Computed properties of MnSbS3 (R-3)

The starting structure is that of MnPSe3 (R-3), with Se replaced by S and P replaced by Sb.

Method
Structure relaxed by rVV10 in our DFT code. Also run on that structure: optB88-vdW+U (VASP; U = 4 eV on Mn d) and r2SCAN+rVV10 (our DFT code).

Computing times, on virtual CPUs of a shared Intel Xeon (Granite Rapids) server
Method | k-points | One run
rVV10 (our DFT code) | 5×5×5 | 2.1 min on 2 CPUs
optB88-vdW+U (VASP) | 5×5×5 | not given
r2SCAN+rVV10 (our DFT code) | 5×5×5 | 4.8 min on 1 CPU
HSE06 (our DFT code) | 3×3×3 | 5.3 min on 2 CPUs
One run is the wall time to compute the 10-atom cell from scratch, at fixed geometry with those k-points, plus any analysis of its bands, orbitals and charges, which differs between methods.

The formation energy's elemental references include antiferromagnetic fcc Mn and the S8 molecule. In rVV10, the conduction edge lies off the points of symmetry and was only roughly located, which at times puts the electron mass 10% or more off. In rVV10, the valence edge lies off the points of symmetry and was only roughly located, which at times puts the hole mass 10% or more off. Bulk MnSbS3 was computed with one antiparallel order, which can lower its symmetry. At its relaxed geometry under rVV10, the parallel order ends about 185 meV per magnetic atom higher, and no other order was tried. The geometry comes from the rVV10 functional, which tends to make lattice constants too large, by up to about 3%.

Structure
data_MnSbS3
_symmetry_space_group_name_H-M 'R-3'
_symmetry_Int_Tables_number 148
_cell_length_a 6.438
_cell_length_b 6.438
_cell_length_c 17.68
_cell_angle_alpha 90
_cell_angle_beta 90
_cell_angle_gamma 120
loop_
_atom_site_label
_atom_site_fract_x
_atom_site_fract_y
_atom_site_fract_z
S1 0.3303 0.0779 0.2432
Mn1 0 0 0.1654
Sb1 0 0 0.4148

Mn has 6 S at 2.37 Å.

Properties
Property | rVV10 | optB88-vdW+U | r2SCAN+rVV10
Band gap (eV) | 0.31 | 0.00 | 0.32
Formation energy (eV/atom) | −0.465 | n/a | n/a
Volume per atom (Å³) | 21.16 | n/a | n/a
Harmonic-mean electron mass (m_e) | 0.826 | n/a | 1.003
Harmonic-mean hole mass (m_e) | 1.04 | n/a | 1.05

In rVV10 the gap is indirect; the valence edge is mainly S p; the conduction edge is mainly Mn d.